Relaxed structures: TiNbGe4

In TiNbGe4, every Ti atom was replaced by Zr, Hf or Ta. Each began in the structure of TiNbGe4, and the atoms and the lattice relaxed within its symmetry.

ZrNbGe4 (F222), relaxed in PBEsol:
{"group": "F222", "cell": {"a": 5.107, "b": 8.734, "c": 8.984}, "sites": [["Ge", "8f", 0, 0.1615, 0], ["Ge", "8i", 0.25, 0.0901, 0.25], ["Nb", "4b", 0, 0, 0.5], ["Zr", "4d", 0.25, 0.25, 0.75]]}

HfNbGe4 (F222), relaxed in r2SCAN:
{"group": "F222", "cell": {"a": 5.131, "b": 8.818, "c": 8.954}, "sites": [["Ge", "8f", 0, 0.1608, 0], ["Ge", "8i", 0.25, 0.0916, 0.25], ["Hf", "4d", 0.25, 0.25, 0.75], ["Nb", "4b", 0, 0, 0.5]]}

HfNbGe4 (F222), relaxed in PBEsol:
{"group": "F222", "cell": {"a": 5.09, "b": 8.703, "c": 8.953}, "sites": [["Ge", "8f", 0, 0.1622, 0], ["Ge", "8i", 0.25, 0.0899, 0.25], ["Hf", "4d", 0.25, 0.25, 0.75], ["Nb", "4b", 0, 0, 0.5]]}

TaNbGe4 (F222), relaxed in PBEsol:
{"group": "F222", "cell": {"a": 4.969, "b": 8.71, "c": 8.838}, "sites": [["Ge", "8f", 0, 0.159, 0], ["Ge", "8i", 0.25, 0.091, 0.25], ["Nb", "4b", 0, 0, 0.5], ["Ta", "4d", 0.25, 0.25, 0.75]]}

ZrNbGe4 (F222), held on the lattice of TiNbGe4, relaxed in r2SCAN:
{"group": "F222", "cell": {"a": 5.026, "b": 8.681, "c": 8.814}, "sites": [["Ge", "8f", 0, 0.1595, 0], ["Ge", "8i", 0.25, 0.0919, 0.25], ["Nb", "4b", 0, 0, 0.5], ["Zr", "4d", 0.25, 0.25, 0.75]]}

ZrNbGe4 (F222), held on the lattice of TiNbGe4, relaxed in PBEsol:
{"group": "F222", "cell": {"a": 4.987, "b": 8.572, "c": 8.808}, "sites": [["Ge", "8f", 0, 0.161, 0], ["Ge", "8i", 0.25, 0.0903, 0.25], ["Nb", "4b", 0, 0, 0.5], ["Zr", "4d", 0.25, 0.25, 0.75]]}
